Relaxed structures: V3Ru

In V3Ru, every Ru atom was replaced by Mo, Re or Ir. Each began in the structure of V3Ru, and the atoms and the lattice relaxed within its symmetry.

V3Ru (Fm-3m), relaxed in LDA (VASP):
{"group": "Fm-3m", "cell": {"a": 5.861}, "sites": [["Ru", "4b", 0, 0, 0.5], ["V", "4a", 0, 0, 0], ["V", "8c", 0.25, 0.25, 0.25]]}

V3Ru (Fm-3m), relaxed in LAK (VASP):
{"group": "Fm-3m", "cell": {"a": 6.031}, "sites": [["Ru", "4b", 0, 0, 0.5], ["V", "4a", 0, 0, 0], ["V", "8c", 0.25, 0.25, 0.25]]}

V3Mo (Fm-3m), relaxed in LAK (VASP):
{"group": "Fm-3m", "cell": {"a": 6.133}, "sites": [["Mo", "4b", 0, 0, 0.5], ["V", "4a", 0, 0, 0], ["V", "8c", 0.25, 0.25, 0.25]]}

V3Re (Fm-3m), relaxed in LDA (VASP):
{"group": "Fm-3m", "cell": {"a": 5.913}, "sites": [["Re", "4b", 0, 0, 0.5], ["V", "4a", 0, 0, 0], ["V", "8c", 0.25, 0.25, 0.25]]}

V3Re (Fm-3m), relaxed in LAK (VASP):
{"group": "Fm-3m", "cell": {"a": 6.069}, "sites": [["Re", "4b", 0, 0, 0.5], ["V", "4a", 0, 0, 0], ["V", "8c", 0.25, 0.25, 0.25]]}

V3Ir (Fm-3m), relaxed in LDA (VASP):
{"group": "Fm-3m", "cell": {"a": 5.893}, "sites": [["Ir", "4b", 0, 0, 0.5], ["V", "4a", 0, 0, 0], ["V", "8c", 0.25, 0.25, 0.25]]}

V3Ir (Fm-3m), relaxed in LAK (VASP):
{"group": "Fm-3m", "cell": {"a": 6.032}, "sites": [["Ir", "4b", 0, 0, 0.5], ["V", "4a", 0, 0, 0], ["V", "8c", 0.25, 0.25, 0.25]]}
